Pt5PdSi3 (Amm2)

The starting structure is that of Pt2Si (P-62m), with 1/6 of the Pt replaced by Pd in one ordered arrangement.

How was it computed?
We optimised the atoms and lattice with plane-wave r2SCAN in our DFT code, keeping the symmetry. For comparison we relaxed it with PBEsol (our DFT code) and the machine-learned potential PET-OMat-S.

Computing times, on virtual CPUs of a shared AMD EPYC server
Method | k-points | One run
r2SCAN (our DFT code) | 9×6×6 | 2.1 min on 1 CPU
r2SCAN (GPAW) | 9×6×6 | not given
PBEsol (our DFT code) | 9×6×6 | 82 s on 1 CPU
MS-B86bl (VASP) | 9×6×6 | not given
r2SCAN (our DFT code, second run) | 9×6×6 | 51 s on 1 CPU
HSE06 (our DFT code) | 9×6×6 | 56 s on 8 CPUs
PET-OMat-S | n/a | under 1 s on 1 CPU
One run is the wall time to compute the 9-atom cell from scratch, at fixed geometry with those k-points, plus any analysis of its bands, orbitals and charges, which differs between methods.

The density of states is a broadened average over interpolated bands, and can be 20% or more from the value at the Fermi level itself.

Where are the atoms?
data_Pt5PdSi3
_symmetry_space_group_name_H-M 'Amm2'
_symmetry_Int_Tables_number 38
_cell_length_a 3.588
_cell_length_b 11.343
_cell_length_c 6.398
_cell_angle_alpha 90
_cell_angle_beta 90
_cell_angle_gamma 90
loop_
_atom_site_label
_atom_site_fract_x
_atom_site_fract_y
_atom_site_fract_z
Si1 0 0.166 0.4955
Si2 0.5 0 0.9937
Pd1 0 0 0.266
Pt1 0.5 0 0.6117
Pt2 0.5 0.1858 0.2067
Pt3 0 0.3618 0.3621

What does the calculation predict?
Property | Method and value
Formation energy (eV/atom) | r2SCAN gives −0.652, PBEsol gives −0.681, PET-OMat-S gives −0.637
Volume per atom (Å³) | r2SCAN gives 14.46, PBEsol gives 14.25, PET-OMat-S gives 14.77
Bulk modulus (GPa) | PBEsol gives 230, PET-OMat-S gives 193
Density of states at E_F (states/eV per atom) | r2SCAN gives 0.20, PBEsol gives 0.21
Shear modulus (GPa) | PBEsol gives 49, PET-OMat-S gives 29
Debye temperature from elasticity (K) | PBEsol gives 251, PET-OMat-S gives 193

It has no band gap in r2SCAN. It has none in HSE06 either.

What is known of its stability?
At 0 K, PBEsol finds an imaginary vibration in a supercell of 144 atoms, which may only come from too few k-points.